Relaxed structures: Pt3SSe5

In a sheet of Pt3SSe5, every Pt atom was replaced by Zr or Sn. Each began in the structure of Pt3SSe5, and the atoms and the in-plane lattice relaxed within its symmetry.

A sheet of Pt3SSe5, relaxed in PBE (GPAW):
9
Lattice="3.7157 0 0 -1.8578 9.6545 0 0 0 15.6475" pbc="T T F"
Se 1.858 5.37 6.463
Se 0 2.139 6.552
Se 0 8.581 6.558
Pt 1.858 3.249 7.831
Pt 0 6.405 7.82
Pt 0 0 7.882
S 0 4.301 8.999
Se 1.858 1.107 9.194
Se 1.858 7.466 9.171

A sheet of Zr3SSe5, relaxed in PBE (GPAW):
9
Lattice="3.7744 0 0 -1.8872 9.7989 0 0 0 15.8709" pbc="T T F"
Se 1.887 5.457 6.347
Se 0 2.168 6.359
Se 0 8.709 6.383
Zr 0 0.004 7.965
Zr 1.887 3.286 7.964
Zr 0 6.508 7.968
S 0 4.345 9.342
Se 1.887 1.113 9.554
Se 1.887 7.606 9.552

A sheet of Sn3SSe5, relaxed in PBE (GPAW):
9
Lattice="3.8355 0 0 -1.9177 9.9551 0 0 0 15.8377" pbc="T T F"
Se 0 2.2 6.334
Se 1.918 5.538 6.318
Se 0 8.851 6.359
Sn 1.918 3.337 7.919
Sn 0 6.614 7.937
Sn 0 0.003 7.958
S 0 4.425 9.359
Se 1.918 7.709 9.548
Se 1.918 1.142 9.552

A sheet of Zr3SSe5, held on the lattice of Pt3SSe5, relaxed in PBE (GPAW):
9
Lattice="3.7154 0 0 -1.8577 9.6556 0 0 0 15.6475" pbc="T T F"
Se 0 2.134 6.227
Se 1.858 5.376 6.214
Se 0 8.583 6.251
Zr 0 0.003 7.862
Zr 1.858 3.237 7.854
Zr 0 6.415 7.856
S 0 4.282 9.26
Se 1.858 1.099 9.474
Se 1.858 7.494 9.47
